Relaxed structures: V4Pt5Pd

In V4Pt5Pd, every V atom was replaced by Ti, Nb, Mo or Ta. Each began in the structure of V4Pt5Pd, and the atoms and the lattice relaxed within its symmetry.

V4Pt5Pd (P4/mmm), relaxed in PBEsol:
{"group": "P4/mmm", "cell": {"a": 2.685, "c": 19.364}, "sites": [["Pd", "1a", 0, 0, 0], ["Pt", "1d", 0.5, 0.5, 0.5], ["Pt", "2h", 0.5, 0.5, 0.108], ["Pt", "2h", 0.5, 0.5, 0.3014], ["V", "2g", 0, 0, 0.2022], ["V", "2g", 0, 0, 0.4006]]}

V4Pt5Pd (P4/mmm), relaxed in r2SCAN+SOC:
{"group": "P4/mmm", "cell": {"a": 2.697, "c": 19.504}, "sites": [["Pd", "1a", 0, 0, 0], ["Pt", "1d", 0.5, 0.5, 0.5], ["Pt", "2h", 0.5, 0.5, 0.1086], ["Pt", "2h", 0.5, 0.5, 0.3018], ["V", "2g", 0, 0, 0.2025], ["V", "2g", 0, 0, 0.4007]]}

V4Pt5Pd (P4/mmm), relaxed in HSE06:
{"group": "P4/mmm", "cell": {"a": 2.679, "c": 19.587}, "sites": [["Pd", "1a", 0, 0, 0], ["Pt", "1d", 0.5, 0.5, 0.5], ["Pt", "2h", 0.5, 0.5, 0.1091], ["Pt", "2h", 0.5, 0.5, 0.3021], ["V", "2g", 0, 0, 0.2031], ["V", "2g", 0, 0, 0.4008]]}

Ti4Pt5Pd (P4/mmm), relaxed in PBEsol:
{"group": "P4/mmm", "cell": {"a": 2.779, "c": 19.315}, "sites": [["Pd", "1a", 0, 0, 0], ["Pt", "1d", 0.5, 0.5, 0.5], ["Pt", "2h", 0.5, 0.5, 0.1045], ["Pt", "2h", 0.5, 0.5, 0.3003], ["Ti", "2g", 0, 0, 0.1999], ["Ti", "2g", 0, 0, 0.3998]]}

Ti4Pt5Pd (P4/mmm), relaxed in r2SCAN+SOC:
{"group": "P4/mmm", "cell": {"a": 2.803, "c": 19.361}, "sites": [["Pd", "1a", 0, 0, 0], ["Pt", "1d", 0.5, 0.5, 0.5], ["Pt", "2h", 0.5, 0.5, 0.1053], ["Pt", "2h", 0.5, 0.5, 0.3003], ["Ti", "2g", 0, 0, 0.1997], ["Ti", "2g", 0, 0, 0.3998]]}

Ti4Pt5Pd (P4/mmm), relaxed in HSE06:
{"group": "P4/mmm", "cell": {"a": 2.793, "c": 19.388}, "sites": [["Pd", "1a", 0, 0, 0], ["Pt", "1d", 0.5, 0.5, 0.5], ["Pt", "2h", 0.5, 0.5, 0.1063], ["Pt", "2h", 0.5, 0.5, 0.3007], ["Ti", "2g", 0, 0, 0.2003], ["Ti", "2g", 0, 0, 0.3999]]}

Nb4Pt5Pd (P4/mmm), relaxed in PBEsol:
{"group": "P4/mmm", "cell": {"a": 2.785, "c": 20.169}, "sites": [["Nb", "2g", 0, 0, 0.1964], ["Nb", "2g", 0, 0, 0.3986], ["Pd", "1a", 0, 0, 0], ["Pt", "1d", 0.5, 0.5, 0.5], ["Pt", "2h", 0.5, 0.5, 0.0996], ["Pt", "2h", 0.5, 0.5, 0.2973]]}

Nb4Pt5Pd (P4/mmm), relaxed in r2SCAN+SOC:
{"group": "P4/mmm", "cell": {"a": 2.8, "c": 20.323}, "sites": [["Nb", "2g", 0, 0, 0.1966], ["Nb", "2g", 0, 0, 0.3987], ["Pd", "1a", 0, 0, 0], ["Pt", "1d", 0.5, 0.5, 0.5], ["Pt", "2h", 0.5, 0.5, 0.1], ["Pt", "2h", 0.5, 0.5, 0.2975]]}

Nb4Pt5Pd (P4/mmm), relaxed in HSE06:
{"group": "P4/mmm", "cell": {"a": 2.787, "c": 20.336}, "sites": [["Nb", "2g", 0, 0, 0.1973], ["Nb", "2g", 0, 0, 0.3989], ["Pd", "1a", 0, 0, 0], ["Pt", "1d", 0.5, 0.5, 0.5], ["Pt", "2h", 0.5, 0.5, 0.1012], ["Pt", "2h", 0.5, 0.5, 0.2978]]}

Mo4Pt5Pd (P4/mmm), relaxed in PBEsol:
{"group": "P4/mmm", "cell": {"a": 2.719, "c": 20.124}, "sites": [["Mo", "2g", 0, 0, 0.1965], ["Mo", "2g", 0, 0, 0.399], ["Pd", "1a", 0, 0, 0], ["Pt", "1d", 0.5, 0.5, 0.5], ["Pt", "2h", 0.5, 0.5, 0.1025], ["Pt", "2h", 0.5, 0.5, 0.2984]]}

Mo4Pt5Pd (P4/mmm), relaxed in r2SCAN+SOC:
{"group": "P4/mmm", "cell": {"a": 2.728, "c": 20.319}, "sites": [["Mo", "2g", 0, 0, 0.1969], ["Mo", "2g", 0, 0, 0.3991], ["Pd", "1a", 0, 0, 0], ["Pt", "1d", 0.5, 0.5, 0.5], ["Pt", "2h", 0.5, 0.5, 0.1027], ["Pt", "2h", 0.5, 0.5, 0.2985]]}

Mo4Pt5Pd (P4/mmm), relaxed in HSE06:
{"group": "P4/mmm", "cell": {"a": 2.707, "c": 20.374}, "sites": [["Mo", "2g", 0, 0, 0.1969], ["Mo", "2g", 0, 0, 0.3991], ["Pd", "1a", 0, 0, 0], ["Pt", "1d", 0.5, 0.5, 0.5], ["Pt", "2h", 0.5, 0.5, 0.1033], ["Pt", "2h", 0.5, 0.5, 0.2987]]}

Ta4Pt5Pd (P4/mmm), relaxed in PBEsol:
{"group": "P4/mmm", "cell": {"a": 2.796, "c": 20.074}, "sites": [["Pd", "1a", 0, 0, 0], ["Pt", "1d", 0.5, 0.5, 0.5], ["Pt", "2h", 0.5, 0.5, 0.1], ["Pt", "2h", 0.5, 0.5, 0.297], ["Ta", "2g", 0, 0, 0.1957], ["Ta", "2g", 0, 0, 0.3986]]}

Ta4Pt5Pd (P4/mmm), relaxed in r2SCAN+SOC:
{"group": "P4/mmm", "cell": {"a": 2.807, "c": 20.202}, "sites": [["Pd", "1a", 0, 0, 0], ["Pt", "1d", 0.5, 0.5, 0.5], ["Pt", "2h", 0.5, 0.5, 0.1006], ["Pt", "2h", 0.5, 0.5, 0.2973], ["Ta", "2g", 0, 0, 0.1962], ["Ta", "2g", 0, 0, 0.3987]]}

Ta4Pt5Pd (P4/mmm), relaxed in HSE06:
{"group": "P4/mmm", "cell": {"a": 2.801, "c": 20.24}, "sites": [["Pd", "1a", 0, 0, 0], ["Pt", "1d", 0.5, 0.5, 0.5], ["Pt", "2h", 0.5, 0.5, 0.1015], ["Pt", "2h", 0.5, 0.5, 0.2973], ["Ta", "2g", 0, 0, 0.1964], ["Ta", "2g", 0, 0, 0.3988]]}

Ta4Pt5Pd (P4/mmm), held on the lattice of V4Pt5Pd, relaxed in r2SCAN:
{"group": "P4/mmm", "cell": {"a": 2.698, "c": 19.518}, "sites": [["Pd", "1a", 0, 0, 0], ["Pt", "1d", 0.5, 0.5, 0.5], ["Pt", "2h", 0.5, 0.5, 0.0983], ["Pt", "2h", 0.5, 0.5, 0.2968], ["Ta", "2g", 0, 0, 0.1956], ["Ta", "2g", 0, 0, 0.3984]]}

Ta4Pt5Pd (P4/mmm), held on the lattice of V4Pt5Pd, relaxed in PBEsol:
{"group": "P4/mmm", "cell": {"a": 2.685, "c": 19.364}, "sites": [["Pd", "1a", 0, 0, 0], ["Pt", "1d", 0.5, 0.5, 0.5], ["Pt", "2h", 0.5, 0.5, 0.098], ["Pt", "2h", 0.5, 0.5, 0.2968], ["Ta", "2g", 0, 0, 0.1955], ["Ta", "2g", 0, 0, 0.3984]]}

Ta4Pt5Pd (P4/mmm), held on the lattice of V4Pt5Pd, relaxed in r2SCAN+SOC:
{"group": "P4/mmm", "cell": {"a": 2.697, "c": 19.504}, "sites": [["Pd", "1a", 0, 0, 0], ["Pt", "1d", 0.5, 0.5, 0.5], ["Pt", "2h", 0.5, 0.5, 0.0984], ["Pt", "2h", 0.5, 0.5, 0.297], ["Ta", "2g", 0, 0, 0.1957], ["Ta", "2g", 0, 0, 0.3985]]}

Ta4Pt5Pd (P4/mmm), held on the lattice of V4Pt5Pd, relaxed in HSE06:
{"group": "P4/mmm", "cell": {"a": 2.679, "c": 19.586}, "sites": [["Pd", "1a", 0, 0, 0], ["Pt", "1d", 0.5, 0.5, 0.5], ["Pt", "2h", 0.5, 0.5, 0.0989], ["Pt", "2h", 0.5, 0.5, 0.2969], ["Ta", "2g", 0, 0, 0.1959], ["Ta", "2g", 0, 0, 0.3985]]}
